Relaxed structures: Bi

In pure Bi, every Bi atom was replaced by Sn or Sb. Each began in the structure of Bi, and the atoms and the lattice relaxed within its symmetry.

Bi (P4/nmm), unstable to distortion according to a learned potential, relaxed in WC (GPAW):
{"group": "P4/nmm", "origin": 2, "cell": {"a": 4.552, "c": 3.228}, "sites": [["Bi", "2c", 0.25, 0.25, 0.4631]]}

Sn (I4/mmm), relaxed in WC (GPAW):
{"group": "I4/mmm", "cell": {"a": 3.854, "c": 3.522}, "sites": [["Sn", "2b", 0, 0, 0.5]]}

Sb (P4/mmm), unstable to distortion according to a learned potential, relaxed in WC (GPAW):
{"group": "P4/mmm", "cell": {"a": 3.067, "c": 3.05}, "sites": [["Sb", "1b", 0, 0, 0.5]]}

Sb (P4/mmm), unstable to distortion according to a learned potential, relaxed in r2SCAN+rVV10 (VASP):
{"group": "P4/mmm", "cell": {"a": 3.082, "c": 3.064}, "sites": [["Sb", "1b", 0, 0, 0.5]]}
